Relaxed structures: Y6CP2S3

Shear strain was applied to Y6CP2S3 between [100] and [010]. The strain is the decrease of the right angle between them, in hundredths of a radian. Indices refer to the conventional cell of the ordered crystal (C2/m). On the hexagonal axes of the simpler crystal in which C and P aren't told apart, [010] is of the type <11-20>. Only the atoms relaxed in the strained cells.

Y6CP2S3 (C2/m), relaxed in PBEsol (VASP):
{"group": "C2/m", "cell": {"a": 16.847, "b": 3.829, "c": 7.781, "beta": 103.5}, "sites": [["C", "2a", 0, 0, 0], ["P", "4i", 0.1662, 0.5, 0.3326], ["S", "2c", 0, 0, 0.5], ["S", "4i", 0.169, 0.5, 0.8354], ["Y", "4i", 0.0001, 0.5, 0.2197], ["Y", "4i", 0.153, 0, 0.0786], ["Y", "4i", 0.1663, 0, 0.5806]]}

Y6CP2S3 (C2/m), +1.5% shear strain between [100] and [010], relaxed in r2SCAN (VASP):
{"group": "P-1", "cell": {"a": 3.876, "b": 7.88, "c": 8.727, "alpha": 103.28, "beta": 101.97, "gamma": 90.2}, "sites": [["C", "1a", 0, 0, 0], ["P", "2i", 0.3351, 0.6676, 0.6676], ["S", "1c", 0, 0.5, 0], ["S", "2i", 0.333, 0.1651, 0.6634], ["Y", "2i", 0.1497, 0.0789, 0.3042], ["Y", "2i", 0.1662, 0.5794, 0.3329], ["Y", "2i", 0.4989, 0.7814, 0.999]]}

Y6CP2S3 (C2/m), +1.5% shear strain between [100] and [010], relaxed in PBEsol (VASP):
{"group": "P-1", "cell": {"a": 3.829, "b": 7.781, "c": 8.61, "alpha": 103.16, "beta": 101.99, "gamma": 90.2}, "sites": [["C", "1a", 0, 0, 0], ["P", "2i", 0.3352, 0.6674, 0.6677], ["S", "1c", 0, 0.5, 0], ["S", "2i", 0.3324, 0.1646, 0.662], ["Y", "2i", 0.1507, 0.0786, 0.306], ["Y", "2i", 0.1659, 0.5806, 0.3326], ["Y", "2i", 0.4995, 0.7803, 0.9999]]}

Y6CP2S3 (C2/m), +3% shear strain between [100] and [010], relaxed in r2SCAN (VASP):
{"group": "P-1", "cell": {"a": 3.876, "b": 7.88, "c": 8.699, "alpha": 103.28, "beta": 101.15, "gamma": 90.4}, "sites": [["C", "1a", 0, 0, 0], ["P", "2i", 0.3364, 0.6677, 0.6676], ["S", "1c", 0, 0.5, 0], ["S", "2i", 0.3343, 0.1651, 0.6635], ["Y", "2i", 0.1472, 0.079, 0.3042], ["Y", "2i", 0.166, 0.5794, 0.3329], ["Y", "2i", 0.4984, 0.7814, 0.999]]}

Y6CP2S3 (C2/m), +3% shear strain between [100] and [010], relaxed in PBEsol (VASP):
{"group": "P-1", "cell": {"a": 3.83, "b": 7.781, "c": 8.583, "alpha": 103.16, "beta": 101.17, "gamma": 90.4}, "sites": [["C", "1a", 0, 0, 0], ["P", "2i", 0.3366, 0.6674, 0.6677], ["S", "1c", 0, 0.5, 0], ["S", "2i", 0.3337, 0.1646, 0.662], ["Y", "2i", 0.1483, 0.0786, 0.3059], ["Y", "2i", 0.1655, 0.5806, 0.3325], ["Y", "2i", 0.499, 0.7803, 0.9999]]}

Y6CP2S3 (C2/m), +4.5% shear strain between [100] and [010], relaxed in r2SCAN (VASP):
{"group": "P-1", "cell": {"a": 3.877, "b": 7.88, "c": 8.672, "alpha": 103.28, "beta": 100.33, "gamma": 90.6}, "sites": [["C", "1a", 0, 0, 0], ["P", "2i", 0.3378, 0.6677, 0.6676], ["S", "1c", 0, 0.5, 0], ["S", "2i", 0.3356, 0.1652, 0.6635], ["Y", "2i", 0.1447, 0.079, 0.3041], ["Y", "2i", 0.1657, 0.5793, 0.3329], ["Y", "2i", 0.4978, 0.7814, 0.999]]}

Y6CP2S3 (C2/m), +4.5% shear strain between [100] and [010], relaxed in PBEsol (VASP):
{"group": "P-1", "cell": {"a": 3.83, "b": 7.781, "c": 8.556, "alpha": 103.16, "beta": 100.34, "gamma": 90.6}, "sites": [["C", "1a", 0, 0, 0], ["P", "2i", 0.338, 0.6674, 0.6677], ["S", "1c", 0, 0.5, 0], ["S", "2i", 0.3351, 0.1647, 0.6621], ["Y", "2i", 0.146, 0.0787, 0.3059], ["Y", "2i", 0.1651, 0.5805, 0.3325], ["Y", "2i", 0.4986, 0.7803, 0.9999]]}
